Relaxed structures: ZrTi2W

In ZrTi2W, every Ti atom was replaced by Nb, Hf or Ta. Each began in the structure of ZrTi2W, and the atoms and the lattice relaxed within its symmetry.

ZrTi2W (P4/mmm), relaxed in vdW-DF-cx (SIESTA):
{"group": "P4/mmm", "cell": {"a": 3.218, "c": 6.822}, "sites": [["Ti", "2h", 0.5, 0.5, 0.2855], ["W", "1b", 0, 0, 0.5], ["Zr", "1a", 0, 0, 0]]}

ZrNb2W (P4/mmm), relaxed in r2SCAN (our DFT code):
{"group": "P4/mmm", "cell": {"a": 3.262, "c": 6.98}, "sites": [["Nb", "2h", 0.5, 0.5, 0.277], ["W", "1b", 0, 0, 0.5], ["Zr", "1a", 0, 0, 0]]}

ZrNb2W (P4/mmm), relaxed in vdW-DF-cx (SIESTA):
{"group": "P4/mmm", "cell": {"a": 3.253, "c": 6.862}, "sites": [["Nb", "2h", 0.5, 0.5, 0.2729], ["W", "1b", 0, 0, 0.5], ["Zr", "1a", 0, 0, 0]]}

ZrHf2W (P4/mmm), relaxed in r2SCAN (our DFT code):
{"group": "P4/mmm", "cell": {"a": 3.363, "c": 7.288}, "sites": [["Hf", "2h", 0.5, 0.5, 0.2847], ["W", "1b", 0, 0, 0.5], ["Zr", "1a", 0, 0, 0]]}

ZrHf2W (P4/mmm), relaxed in vdW-DF-cx (SIESTA):
{"group": "P4/mmm", "cell": {"a": 3.339, "c": 7.214}, "sites": [["Hf", "2h", 0.5, 0.5, 0.2815], ["W", "1b", 0, 0, 0.5], ["Zr", "1a", 0, 0, 0]]}

ZrTa2W (P4/mmm), relaxed in r2SCAN (our DFT code):
{"group": "P4/mmm", "cell": {"a": 3.259, "c": 7.012}, "sites": [["Ta", "2h", 0.5, 0.5, 0.2795], ["W", "1b", 0, 0, 0.5], ["Zr", "1a", 0, 0, 0]]}

ZrTa2W (P4/mmm), relaxed in vdW-DF-cx (SIESTA):
{"group": "P4/mmm", "cell": {"a": 3.249, "c": 6.918}, "sites": [["Ta", "2h", 0.5, 0.5, 0.2757], ["W", "1b", 0, 0, 0.5], ["Zr", "1a", 0, 0, 0]]}

ZrHf2W (P4/mmm), held on the lattice of ZrTi2W, relaxed in PBEsol (our DFT code):
{"group": "P4/mmm", "cell": {"a": 3.204, "c": 6.808}, "sites": [["Hf", "2h", 0.5, 0.5, 0.2731], ["W", "1b", 0, 0, 0.5], ["Zr", "1a", 0, 0, 0]]}

ZrHf2W (P4/mmm), held on the lattice of ZrTi2W, relaxed in r2SCAN (our DFT code):
{"group": "P4/mmm", "cell": {"a": 3.241, "c": 6.896}, "sites": [["Hf", "2h", 0.5, 0.5, 0.276], ["W", "1b", 0, 0, 0.5], ["Zr", "1a", 0, 0, 0]]}

ZrHf2W (P4/mmm), held on the lattice of ZrTi2W, relaxed in vdW-DF-cx (SIESTA):
{"group": "P4/mmm", "cell": {"a": 3.218, "c": 6.822}, "sites": [["Hf", "2h", 0.5, 0.5, 0.2728], ["W", "1b", 0, 0, 0.5], ["Zr", "1a", 0, 0, 0]]}
